Relaxed structures: Nb4VS8

One point defect at a time was put into Nb4VS8: S vacancy (4-fold site); Nb vacancy (site 2 of 2); S interstitial. The perfect cell has 26 atoms. Its lattice was held, and the atoms relaxed.

A neutral S vacancy (4-fold site) in Nb4VS8 (P63/mmc), 26-atom cell, spin-polarized, relaxed in PBEsol:
25
Lattice="0 3.2915 -5.701 0 3.2915 5.701 11.9889 0 0" pbc="T T T"
S 7.434 3.254 -3.801
S 10.559 3.277 -3.794
Nb 2.992 1.711 -2.826
Nb 2.98 4.91 -2.835
S 1.398 3.308 -1.91
S 4.583 3.315 -1.914
S 7.477 1.626 -0.939
S 7.434 4.919 -0.918
S 10.559 4.924 -0.941
Nb 2.992 3.303 -0.069
Nb 2.996 0.017 -0.01
V 6.005 0.007 -0.004
V 0.008 6.544 0.022
Nb 8.991 6.573 0.006
Nb 8.99 3.265 0.057
S 1.407 1.655 0.924
S 4.561 1.66 0.941
S 1.437 4.953 0.941
S 4.558 4.952 0.941
S 7.412 3.307 1.891
S 10.578 3.28 1.907
Nb 8.995 1.673 2.835
Nb 8.99 4.875 2.845
S 1.407 3.319 3.805
S 4.561 3.307 3.793

A neutral Nb vacancy (site 2 of 2) in Nb4VS8 (P63/mmc), 26-atom cell, spin-polarized, relaxed in PBEsol:
{"group": "P-6m2", "cell": {"a": 6.583, "c": 11.989}, "sites": [["Nb", "1b", 0, 0, 0.5], ["Nb", "3j", 0.0022, 0.5011, 0], ["Nb", "3k", 0.0097, 0.5048, 0.5], ["S", "2h", "1/3", "2/3", 0.3671], ["S", "2i", "2/3", "1/3", 0.1291], ["S", "6n", 0.1678, 0.3357, 0.1312], ["S", "6n", 0.3326, 0.1663, 0.3686], ["V", "2g", 0, 0, 0.2406]]}

A neutral S interstitial in Nb4VS8 (P63/mmc), 26-atom cell, spin-polarized, relaxed in PBEsol:
27
Lattice="0 3.2915 -5.701 0 3.2915 5.701 11.9889 0 0" pbc="T T T"
S 7.477 3.314 -3.835
S 10.638 3.346 -3.808
Nb 2.893 1.711 -2.812
Nb 2.833 4.923 -2.733
S 1.257 3.286 -1.873
S 4.438 3.309 -1.898
S 7.698 1.586 -1.097
S 10.625 1.656 -0.989
S 10.628 4.939 -0.985
S 7.468 4.968 -0.97
V 11.975 0.024 -0.006
V 5.98 0.151 -0.006
S 5.981 2.306 -0.008
Nb 2.852 3.316 -0.041
Nb 9.109 3.317 0.029
Nb 2.884 6.558 -0.01
Nb 9.077 6.558 -0.002
S 1.336 1.655 0.977
S 1.334 4.938 0.972
S 4.493 4.967 0.957
S 4.264 1.584 1.085
S 7.523 3.31 1.886
S 10.705 3.287 1.861
Nb 9.128 4.924 2.72
Nb 9.068 1.711 2.8
S 1.323 3.345 3.796
S 4.484 3.313 3.823
